Relaxed structures: Nb2Mn3Al

In Nb2Mn3Al, one Nb atom in 12 was replaced by Zr, Hf or Ta. All runs used one cell of 36 atoms, in which the atoms and the lattice relaxed.

Zr substituting for Nb in Nb2Mn3Al (P63/mmc), 1 in 12, spin-polarized, relaxed in PBEsol:
{"group": "P31m", "cell": {"a": 8.359, "c": 7.993}, "sites": [["Al", "3c", 0, 0.3337, 0.4997], ["Al", "3c", 0, 0.3347, 0.0003], ["Mn", "3c", 0, 0.1579, 0.252], ["Mn", "3c", 0, 0.5093, 0.7502], ["Mn", "6d", 0.1614, 0.823, 0.7486], ["Mn", "6d", 0.1744, 0.5071, 0.2501], ["Nb", "1a", 0, 0, 0.5638], ["Nb", "2b", "1/3", "2/3", 0.5643], ["Nb", "2b", "1/3", "2/3", 0.9349], ["Nb", "3c", 0, 0.6633, 0.0678], ["Nb", "3c", 0, 0.6659, 0.4348], ["Zr", "1a", 0, 0, 0.9318]]}

Zr substituting for Nb in Nb2Mn3Al (P63/mmc), 1 in 12, spin-polarized, relaxed in r2SCAN (doubtful):
{"group": "P31m", "cell": {"a": 8.683, "c": 8.212}, "sites": [["Al", "3c", 0, 0.6629, 0.996], ["Al", "3c", 0, 0.665, 0.5035], ["Mn", "3c", 0, 0.4959, 0.2505], ["Mn", "3c", 0, 0.8353, 0.7481], ["Mn", "6d", 0.17, 0.3507, 0.251], ["Mn", "6d", 0.1717, 0.6661, 0.7494], ["Nb", "1a", 0, 0, 0.4363], ["Nb", "2b", "1/3", "2/3", 0.0423], ["Nb", "2b", "1/3", "2/3", 0.4579], ["Nb", "3c", 0, 0.3364, 0.5678], ["Nb", "3c", 0, 0.3379, 0.9321], ["Zr", "1a", 0, 0, 0.0674]]}

Zr substituting for Nb in Nb2Mn3Al (P63/mmc), 1 in 12, spin-polarized, relaxed in HSE06 (doubtful):
{"group": "P31m", "cell": {"a": 9.118, "c": 8.326}, "sites": [["Al", "3c", 0, 0.6639, 0.9996], ["Al", "3c", 0, 0.6656, 0.5], ["Mn", "3c", 0, 0.4966, 0.2514], ["Mn", "3c", 0, 0.8365, 0.7469], ["Mn", "6d", 0.1647, 0.336, 0.2513], ["Mn", "6d", 0.1705, 0.6666, 0.7497], ["Nb", "1a", 0, 0, 0.443], ["Nb", "2b", "1/3", "2/3", 0.0533], ["Nb", "2b", "1/3", "2/3", 0.4476], ["Nb", "3c", 0, 0.3348, 0.5486], ["Nb", "3c", 0, 0.3363, 0.9508], ["Zr", "1a", 0, 0, 0.0573]]}

Hf substituting for Nb in Nb2Mn3Al (P63/mmc), 1 in 12, spin-polarized, relaxed in PBEsol:
{"group": "P31m", "cell": {"a": 8.356, "c": 7.984}, "sites": [["Al", "3c", 0, 0.6655, 0.0003], ["Al", "3c", 0, 0.6665, 0.4996], ["Hf", "1a", 0, 0, 0.9324], ["Mn", "3c", 0, 0.4912, 0.7501], ["Mn", "3c", 0, 0.8422, 0.2512], ["Mn", "6d", 0.1603, 0.3362, 0.749], ["Mn", "6d", 0.1746, 0.6672, 0.2501], ["Nb", "1a", 0, 0, 0.5637], ["Nb", "2b", "1/3", "2/3", 0.5652], ["Nb", "2b", "1/3", "2/3", 0.9348], ["Nb", "3c", 0, 0.3343, 0.4348], ["Nb", "3c", 0, 0.3361, 0.0671]]}

Hf substituting for Nb in Nb2Mn3Al (P63/mmc), 1 in 12, spin-polarized, relaxed in r2SCAN (doubtful):
{"group": "P31m", "cell": {"a": 8.674, "c": 8.201}, "sites": [["Al", "3c", 0, 0.3345, 0.4964], ["Al", "3c", 0, 0.3367, 0.0039], ["Hf", "1a", 0, 0, 0.934], ["Mn", "3c", 0, 0.1643, 0.2509], ["Mn", "3c", 0, 0.5041, 0.7495], ["Mn", "6d", 0.1695, 0.8199, 0.7495], ["Mn", "6d", 0.1718, 0.5055, 0.2505], ["Nb", "1a", 0, 0, 0.5652], ["Nb", "2b", "1/3", "2/3", 0.5427], ["Nb", "2b", "1/3", "2/3", 0.9573], ["Nb", "3c", 0, 0.6631, 0.0674], ["Nb", "3c", 0, 0.6637, 0.4322]]}

Hf substituting for Nb in Nb2Mn3Al (P63/mmc), 1 in 12, spin-polarized, relaxed in HSE06 (doubtful):
{"group": "P31m", "cell": {"a": 9.111, "c": 8.323}, "sites": [["Al", "3c", 0, 0.664, 0.0004], ["Al", "3c", 0, 0.6662, 0.4999], ["Hf", "1a", 0, 0, 0.9428], ["Mn", "3c", 0, 0.4968, 0.7485], ["Mn", "3c", 0, 0.8367, 0.2522], ["Mn", "6d", 0.1642, 0.3355, 0.7491], ["Mn", "6d", 0.1705, 0.6666, 0.2503], ["Nb", "1a", 0, 0, 0.558], ["Nb", "2b", "1/3", "2/3", 0.5526], ["Nb", "2b", "1/3", "2/3", 0.9465], ["Nb", "3c", 0, 0.3351, 0.4521], ["Nb", "3c", 0, 0.3355, 0.0486]]}

Ta substituting for Nb in Nb2Mn3Al (P63/mmc), 1 in 12, spin-polarized, relaxed in PBEsol:
{"group": "P31m", "cell": {"a": 8.346, "c": 7.964}, "sites": [["Al", "3c", 0, 0.6663, 0.9998], ["Al", "3c", 0, 0.6669, 0.5002], ["Mn", "3c", 0, 0.4921, 0.2502], ["Mn", "3c", 0, 0.8412, 0.7507], ["Mn", "6d", 0.1587, 0.3324, 0.2496], ["Mn", "6d", 0.1747, 0.6665, 0.7499], ["Nb", "1a", 0, 0, 0.4355], ["Nb", "2b", "1/3", "2/3", 0.0654], ["Nb", "2b", "1/3", "2/3", 0.4339], ["Nb", "3c", 0, 0.333, 0.9346], ["Nb", "3c", 0, 0.3336, 0.5654], ["Ta", "1a", 0, 0, 0.0659]]}

Ta substituting for Nb in Nb2Mn3Al (P63/mmc), 1 in 12, spin-polarized, relaxed in r2SCAN (doubtful):
{"group": "P31m", "cell": {"a": 8.589, "c": 8.051}, "sites": [["Al", "3c", 0, 0.6672, 0], ["Al", "3c", 0, 0.6677, 0.5001], ["Mn", "3c", 0, 0.4959, 0.2503], ["Mn", "3c", 0, 0.8383, 0.7509], ["Mn", "6d", 0.1606, 0.3298, 0.2495], ["Mn", "6d", 0.1705, 0.6665, 0.75], ["Nb", "1a", 0, 0, 0.4376], ["Nb", "2b", "1/3", "2/3", 0.0622], ["Nb", "2b", "1/3", "2/3", 0.4376], ["Nb", "3c", 0, 0.3321, 0.9383], ["Nb", "3c", 0, 0.3328, 0.5621], ["Ta", "1a", 0, 0, 0.0616]]}
